Relaxed structures: GeSi2

A uniaxial stress strained GeSi2 along [100]. Positive strain is tensile. Indices refer to the conventional cell of the ordered crystal (C2/m). On the hexagonal axes of the simpler crystal in which Si and Ge aren't told apart, [100] is of the type <10-12>. The atoms and the rest of the lattice relaxed, so that the only stress is the imposed one.

GeSi2 (C2/m), relaxed in LDA (CP2K):
{"group": "C2/m", "cell": {"a": 14.325, "b": 3.839, "c": 9.182, "beta": 106.08}, "sites": [["Ge", "4i", 0.09, 0.5, 0.2429], ["Ge", "4i", 0.1323, 0, 0.7005], ["Si", "4i", 0.0342, 0.5, 0.6302], ["Si", "4i", 0.0765, 0, 0.0875], ["Si", "4i", 0.2019, 0, 0.967], ["Si", "4i", 0.2433, 0.5, 0.4258]]}

GeSi2 (C2/m), -3% uniaxial strain along [100], relaxed in PBE (GPAW):
{"group": "C2/m", "cell": {"a": 14.177, "b": 3.938, "c": 9.46, "beta": 105.98}, "sites": [["Ge", "4i", 0.09, 0.5, 0.241], ["Ge", "4i", 0.1322, 0, 0.7017], ["Si", "4i", 0.0339, 0.5, 0.6287], ["Si", "4i", 0.0768, 0, 0.0881], ["Si", "4i", 0.2023, 0, 0.9665], ["Si", "4i", 0.2437, 0.5, 0.4282]]}

GeSi2 (C2/m), -3% uniaxial strain along [100], relaxed in LDA (CP2K):
{"group": "C2/m", "cell": {"a": 13.885, "b": 3.857, "c": 9.271, "beta": 106.09}, "sites": [["Ge", "4i", 0.0897, 0.5, 0.2411], ["Ge", "4i", 0.1323, 0, 0.7016], ["Si", "4i", 0.0342, 0.5, 0.6293], ["Si", "4i", 0.0768, 0, 0.0892], ["Si", "4i", 0.2019, 0, 0.9659], ["Si", "4i", 0.2436, 0.5, 0.4274]]}

GeSi2 (C2/m), -1.5% uniaxial strain along [100], relaxed in PBE (GPAW):
{"group": "C2/m", "cell": {"a": 14.396, "b": 3.929, "c": 9.417, "beta": 105.97}, "sites": [["Ge", "4i", 0.0902, 0.5, 0.2418], ["Ge", "4i", 0.1322, 0, 0.7012], ["Si", "4i", 0.0339, 0.5, 0.6291], ["Si", "4i", 0.0766, 0, 0.0873], ["Si", "4i", 0.2022, 0, 0.967], ["Si", "4i", 0.2436, 0.5, 0.4274]]}

GeSi2 (C2/m), -1.5% uniaxial strain along [100], relaxed in LDA (CP2K):
{"group": "C2/m", "cell": {"a": 14.1, "b": 3.847, "c": 9.226, "beta": 106.07}, "sites": [["Ge", "4i", 0.0899, 0.5, 0.242], ["Ge", "4i", 0.1323, 0, 0.7011], ["Si", "4i", 0.0342, 0.5, 0.6297], ["Si", "4i", 0.0767, 0, 0.0883], ["Si", "4i", 0.2019, 0, 0.9665], ["Si", "4i", 0.2434, 0.5, 0.4266]]}

GeSi2 (C2/m), +1.5% uniaxial strain along [100], relaxed in PBE (GPAW):
{"group": "C2/m", "cell": {"a": 14.834, "b": 3.914, "c": 9.337, "beta": 106.04}, "sites": [["Ge", "4i", 0.0904, 0.5, 0.2434], ["Ge", "4i", 0.1323, 0, 0.7], ["Si", "4i", 0.0339, 0.5, 0.63], ["Si", "4i", 0.0764, 0, 0.0858], ["Si", "4i", 0.2022, 0, 0.9679], ["Si", "4i", 0.2434, 0.5, 0.426]]}

GeSi2 (C2/m), +1.5% uniaxial strain along [100], relaxed in LDA (CP2K):
{"group": "C2/m", "cell": {"a": 14.529, "b": 3.832, "c": 9.144, "beta": 106.11}, "sites": [["Ge", "4i", 0.0902, 0.5, 0.2436], ["Ge", "4i", 0.1323, 0, 0.7], ["Si", "4i", 0.0342, 0.5, 0.6307], ["Si", "4i", 0.0764, 0, 0.0868], ["Si", "4i", 0.2019, 0, 0.9675], ["Si", "4i", 0.2432, 0.5, 0.4251]]}

GeSi2 (C2/m), +3% uniaxial strain along [100], relaxed in PBE (GPAW):
{"group": "C2/m", "cell": {"a": 15.053, "b": 3.907, "c": 9.299, "beta": 106.12}, "sites": [["Ge", "4i", 0.0905, 0.5, 0.2441], ["Ge", "4i", 0.1322, 0, 0.6995], ["Si", "4i", 0.0339, 0.5, 0.6305], ["Si", "4i", 0.0763, 0, 0.0852], ["Si", "4i", 0.2022, 0, 0.9684], ["Si", "4i", 0.2433, 0.5, 0.4254]]}

GeSi2 (C2/m), +3% uniaxial strain along [100], relaxed in LDA (CP2K):
{"group": "C2/m", "cell": {"a": 14.744, "b": 3.826, "c": 9.105, "beta": 106.18}, "sites": [["Ge", "4i", 0.0903, 0.5, 0.2443], ["Ge", "4i", 0.1323, 0, 0.6994], ["Si", "4i", 0.0342, 0.5, 0.6312], ["Si", "4i", 0.0763, 0, 0.0861], ["Si", "4i", 0.2019, 0, 0.968], ["Si", "4i", 0.2431, 0.5, 0.4245]]}

GeSi2 (C2/m), +3% uniaxial strain along [100], other dimensions held, relaxed in PBE (GPAW):
{"group": "C2/m", "cell": {"a": 15.053, "b": 3.922, "c": 9.399, "beta": 106.45}, "sites": [["Ge", "4i", 0.0903, 0.5, 0.2438], ["Ge", "4i", 0.1324, 0, 0.6997], ["Si", "4i", 0.0338, 0.5, 0.6302], ["Si", "4i", 0.0764, 0, 0.0855], ["Si", "4i", 0.202, 0, 0.9681], ["Si", "4i", 0.2434, 0.5, 0.4256]]}

GeSi2 (C2/m), +3% uniaxial strain along [100], other dimensions held, relaxed in LDA (CP2K):
{"group": "C2/m", "cell": {"a": 14.744, "b": 3.843, "c": 9.198, "beta": 106.46}, "sites": [["Ge", "4i", 0.0901, 0.5, 0.244], ["Ge", "4i", 0.1324, 0, 0.6997], ["Si", "4i", 0.0341, 0.5, 0.6308], ["Si", "4i", 0.0764, 0, 0.0864], ["Si", "4i", 0.2018, 0, 0.9678], ["Si", "4i", 0.2433, 0.5, 0.4248]]}
